Relaxed structures: MgCoGeO4

In MgCoGeO4, one Ge atom in 4 was replaced by Al, Ga or Sn. All runs used one cell of 28 atoms, in which the atoms and the lattice relaxed.

Al substituting for Ge in MgCoGeO4 (Imma), 1 in 4, spin-polarized, relaxed in PBEsol:
{"group": "P2/m", "cell": {"a": 5.842, "b": 5.855, "c": 8.294, "beta": 90.24}, "sites": [["Al", "1a", 0, 0, 0], ["Co", "2m", 0.2443, 0, 0.64], ["Co", "2n", 0.2531, 0.5, 0.8675], ["Ge", "1d", 0.5, 0, 0], ["Ge", "1f", 0, 0.5, 0.5], ["Ge", "1h", 0.5, 0.5, 0.5], ["Mg", "4o", 0.2472, 0.2488, 0.2477], ["O", "2m", 0.0127, 0, 0.2257], ["O", "2m", 0.4879, 0, 0.227], ["O", "2n", 0.0094, 0.5, 0.2751], ["O", "2n", 0.486, 0.5, 0.2757], ["O", "4o", 0.2497, 0.276, 0.4988], ["O", "4o", 0.2519, 0.2233, 0.0004]]}

Ga substituting for Ge in MgCoGeO4 (Imma), 1 in 4, spin-polarized, relaxed in PBEsol:
{"group": "P2/m", "cell": {"a": 5.886, "b": 5.872, "c": 8.299, "beta": 90.31}, "sites": [["Co", "2m", 0.2529, 0, 0.8618], ["Co", "2n", 0.2449, 0.5, 0.635], ["Ga", "1g", 0.5, 0, 0.5], ["Ge", "1b", 0, 0.5, 0], ["Ge", "1c", 0, 0, 0.5], ["Ge", "1e", 0.5, 0.5, 0], ["Mg", "4o", 0.2519, 0.2492, 0.2515], ["O", "2m", 0.0125, 0, 0.2725], ["O", "2m", 0.4854, 0, 0.2663], ["O", "2n", 0.015, 0.5, 0.2234], ["O", "2n", 0.4902, 0.5, 0.2251], ["O", "4o", 0.2402, 0.2282, 0.4992], ["O", "4o", 0.2499, 0.2773, 0.0007]]}

Sn substituting for Ge in MgCoGeO4 (Imma), 1 in 4, spin-polarized, relaxed in PBEsol:
{"group": "P2/m", "cell": {"a": 5.964, "b": 5.91, "c": 8.39, "beta": 90.22}, "sites": [["Co", "2m", 0.2482, 0, 0.8571], ["Co", "2n", 0.2472, 0.5, 0.6337], ["Ge", "1b", 0, 0.5, 0], ["Ge", "1c", 0, 0, 0.5], ["Ge", "1g", 0.5, 0, 0.5], ["Mg", "4o", 0.2448, 0.2493, 0.2542], ["O", "2m", 0.0138, 0, 0.2793], ["O", "2m", 0.4845, 0, 0.277], ["O", "2n", 0.0114, 0.5, 0.2235], ["O", "2n", 0.4796, 0.5, 0.2413], ["O", "4o", 0.2353, 0.2675, 0.0035], ["O", "4o", 0.2488, 0.2203, 0.5002], ["Sn", "1e", 0.5, 0.5, 0]]}
